Relaxed structures: FePt2Ni

In FePt2Ni, one Ni atom in 8 was replaced by V, W or Ir. All runs used one cell of 32 atoms, in which the atoms and the lattice relaxed.

V substituting for Ni in FePt2Ni (P4/mmm), 1 in 8, spin-polarized, relaxed in r2SCAN (doubtful):
{"group": "I4/mmm", "cell": {"a": 7.704, "c": 14.673}, "sites": [["Fe", "8f", 0.25, 0.25, 0.25], ["Fe", "8h", 0.2485, 0.2485, 0], ["Ni", "2a", 0, 0, 0], ["Ni", "4c", 0, 0.5, 0], ["Ni", "4d", 0, 0.5, 0.25], ["Ni", "4e", 0, 0, 0.2494], ["Pt", "16n", 0, 0.2501, 0.1255], ["Pt", "16n", 0, 0.2511, 0.3745], ["V", "2b", 0, 0, 0.5]]}

V substituting for Ni in FePt2Ni (P4/mmm), 1 in 8, spin-polarized, relaxed in PBEsol (doubtful):
{"group": "I4/mmm", "cell": {"a": 7.619, "c": 14.601}, "sites": [["Fe", "8f", 0.25, 0.25, 0.25], ["Fe", "8h", 0.2496, 0.2496, 0.5], ["Ni", "2b", 0, 0, 0.5], ["Ni", "4c", 0, 0.5, 0], ["Ni", "4d", 0, 0.5, 0.25], ["Ni", "4e", 0, 0, 0.2507], ["Pt", "16n", 0, 0.2502, 0.3748], ["Pt", "16n", 0, 0.2506, 0.125], ["V", "2a", 0, 0, 0]]}

W substituting for Ni in FePt2Ni (P4/mmm), 1 in 8, spin-polarized, relaxed in r2SCAN:
{"group": "I4/mmm", "cell": {"a": 7.697, "c": 14.773}, "sites": [["Fe", "8f", 0.25, 0.25, 0.25], ["Fe", "8h", 0.2474, 0.2474, 0.5], ["Ni", "2b", 0, 0, 0.5], ["Ni", "4c", 0, 0.5, 0], ["Ni", "4d", 0, 0.5, 0.25], ["Ni", "4e", 0, 0, 0.2511], ["Pt", "16n", 0, 0.2501, 0.3741], ["Pt", "16n", 0, 0.252, 0.1259], ["W", "2a", 0, 0, 0]]}

W substituting for Ni in FePt2Ni (P4/mmm), 1 in 8, spin-polarized, relaxed in PBEsol:
{"group": "I4/mmm", "cell": {"a": 7.621, "c": 14.685}, "sites": [["Fe", "8f", 0.25, 0.25, 0.25], ["Fe", "8h", 0.2488, 0.2488, 0], ["Ni", "2a", 0, 0, 0], ["Ni", "4c", 0, 0.5, 0], ["Ni", "4d", 0, 0.5, 0.25], ["Ni", "4e", 0, 0, 0.2487], ["Pt", "16n", 0, 0.25, 0.1253], ["Pt", "16n", 0, 0.2521, 0.3741], ["W", "2b", 0, 0, 0.5]]}

Ir substituting for Ni in FePt2Ni (P4/mmm), 1 in 8, spin-polarized, relaxed in r2SCAN:
{"group": "I4/mmm", "cell": {"a": 7.703, "c": 14.732}, "sites": [["Fe", "8f", 0.25, 0.25, 0.25], ["Fe", "8h", 0.2489, 0.2489, 0.5], ["Ir", "2b", 0, 0, 0.5], ["Ni", "2a", 0, 0, 0], ["Ni", "4c", 0, 0.5, 0], ["Ni", "4d", 0, 0.5, 0.25], ["Ni", "4e", 0, 0, 0.2481], ["Pt", "16n", 0, 0.2499, 0.1245], ["Pt", "16n", 0, 0.2524, 0.372]]}

Ir substituting for Ni in FePt2Ni (P4/mmm), 1 in 8, spin-polarized, relaxed in PBEsol:
{"group": "I4/mmm", "cell": {"a": 7.619, "c": 14.673}, "sites": [["Fe", "8f", 0.25, 0.25, 0.25], ["Fe", "8h", 0.2498, 0.2498, 0], ["Ir", "2b", 0, 0, 0.5], ["Ni", "2a", 0, 0, 0], ["Ni", "4c", 0, 0.5, 0], ["Ni", "4d", 0, 0.5, 0.25], ["Ni", "4e", 0, 0, 0.2484], ["Pt", "16n", 0, 0.2498, 0.1248], ["Pt", "16n", 0, 0.2521, 0.3726]]}
